Relaxed structures: YSeS

In YSeS, every Se atom was replaced by O or Te. Each began in the structure of YSeS, and the atoms and the lattice relaxed within its symmetry.

YSeS (Cm), relaxed in PBEsol:
{"group": "Cm", "cell": {"a": 9.039, "b": 4.33, "c": 7.355, "beta": 95.59}, "sites": [["S", "2a", 0.3657, 0.5, 0.1559], ["S", "2a", 0.3831, 0, 0.5492], ["Se", "2a", 0.1094, 0.5, 0.454], ["Se", "2a", 0.1344, 0, 0.8394], ["Y", "2a", 0.1825, 0, 0.2197], ["Y", "2a", 0.325, 0.5, 0.7818]]}

YSeS (Cm), relaxed in r2SCAN:
{"group": "Cm", "cell": {"a": 9.134, "b": 4.36, "c": 7.506, "beta": 95.47}, "sites": [["S", "2a", 0.3646, 0.5, 0.1517], ["S", "2a", 0.3849, 0, 0.5473], ["Se", "2a", 0.1084, 0.5, 0.455], ["Se", "2a", 0.1347, 0, 0.8448], ["Y", "2a", 0.1829, 0, 0.2206], ["Y", "2a", 0.3245, 0.5, 0.7807]]}

YSO (Cm), relaxed in PBEsol:
{"group": "Cm", "cell": {"a": 8.639, "b": 3.986, "c": 6.228, "beta": 91.25}, "sites": [["O", "2a", 0.0966, 0.5, 0.5723], ["O", "2a", 0.1843, 0, 0.1299], ["S", "2a", 0.3719, 0.5, 0.8559], ["S", "2a", 0.4332, 0, 0.4102], ["Y", "2a", 0.1745, 0, 0.7796], ["Y", "2a", 0.2396, 0.5, 0.2521]]}

YSO (Cm), relaxed in r2SCAN:
{"group": "Cm", "cell": {"a": 8.709, "b": 3.99, "c": 6.36, "beta": 91.13}, "sites": [["O", "2a", 0.0977, 0.5, 0.5689], ["O", "2a", 0.1825, 0, 0.1275], ["S", "2a", 0.3713, 0.5, 0.8587], ["S", "2a", 0.4351, 0, 0.4129], ["Y", "2a", 0.1738, 0, 0.7821], ["Y", "2a", 0.2397, 0.5, 0.2499]]}

YTeS (Cm), relaxed in PBEsol:
{"group": "Cm", "cell": {"a": 9.991, "b": 4.826, "c": 6.857, "beta": 92.1}, "sites": [["S", "2a", 0.3404, 0.5, 0.152], ["S", "2a", 0.387, 0, 0.6019], ["Te", "2a", 0.091, 0.5, 0.3857], ["Te", "2a", 0.1172, 0, 0.8474], ["Y", "2a", 0.259, 0, 0.249], ["Y", "2a", 0.3055, 0.5, 0.764]]}

YTeS (Cm), relaxed in r2SCAN:
{"group": "Cm", "cell": {"a": 10.236, "b": 4.748, "c": 7.175, "beta": 92.09}, "sites": [["S", "2a", 0.3422, 0.5, 0.1481], ["S", "2a", 0.3866, 0, 0.583], ["Te", "2a", 0.0926, 0.5, 0.4053], ["Te", "2a", 0.1214, 0, 0.8493], ["Y", "2a", 0.2462, 0, 0.2424], ["Y", "2a", 0.3109, 0.5, 0.772]]}

YTeS (Cm), held on the lattice of YSeS, relaxed in HSE06:
{"group": "Cm", "cell": {"a": 9.093, "b": 4.376, "c": 7.464, "beta": 95.45}, "sites": [["S", "2a", 0.371, 0.5, 0.1553], ["S", "2a", 0.3728, 0, 0.557], ["Te", "2a", 0.1062, 0.5, 0.4491], ["Te", "2a", 0.1285, 0, 0.836], ["Y", "2a", 0.1994, 0, 0.2198], ["Y", "2a", 0.322, 0.5, 0.7828]]}

YTeS (Cm), held on the lattice of YSeS, relaxed in PBEsol:
{"group": "Cm", "cell": {"a": 9.039, "b": 4.33, "c": 7.355, "beta": 95.59}, "sites": [["S", "2a", 0.3703, 0, 0.559], ["S", "2a", 0.3747, 0.5, 0.1587], ["Te", "2a", 0.1066, 0.5, 0.448], ["Te", "2a", 0.1267, 0, 0.8307], ["Y", "2a", 0.2001, 0, 0.2176], ["Y", "2a", 0.3217, 0.5, 0.786]]}

YTeS (Cm), held on the lattice of YSeS, relaxed in r2SCAN:
{"group": "Cm", "cell": {"a": 9.136, "b": 4.361, "c": 7.503, "beta": 95.47}, "sites": [["S", "2a", 0.3719, 0.5, 0.1543], ["S", "2a", 0.3725, 0, 0.5559], ["Te", "2a", 0.1061, 0.5, 0.4492], ["Te", "2a", 0.1277, 0, 0.8384], ["Y", "2a", 0.2001, 0, 0.22], ["Y", "2a", 0.3217, 0.5, 0.7823]]}
